Relaxed structures: Ag

In pure Ag, every Ag atom was replaced by Ti, Cu or Au. Each began in the structure of Ag, and the atoms and the lattice relaxed within its symmetry.

Ag (P63/mmc), relaxed in SCAN (GPAW):
{"group": "P6_3/mmc", "cell": {"a": 2.898, "c": 4.725}, "sites": [["Ag", "2c", "1/3", "2/3", 0.25]]}

Ag (P63/mmc), relaxed in vdW-DF-cx (SIESTA):
{"group": "P6_3/mmc", "cell": {"a": 2.895, "c": 4.724}, "sites": [["Ag", "2c", "1/3", "2/3", 0.25]]}

Ti (P63/mmc), relaxed in vdW-DF-cx (SIESTA):
{"group": "P6_3/mmc", "cell": {"a": 2.91, "c": 4.607}, "sites": [["Ti", "2c", "1/3", "2/3", 0.25]]}

Au (P63/mmc), relaxed in SCAN (GPAW):
{"group": "P6_3/mmc", "cell": {"a": 2.879, "c": 4.867}, "sites": [["Au", "2c", "1/3", "2/3", 0.25]]}

Au (P63/mmc), relaxed in vdW-DF-cx (SIESTA):
{"group": "P6_3/mmc", "cell": {"a": 2.908, "c": 4.818}, "sites": [["Au", "2c", "1/3", "2/3", 0.25]]}
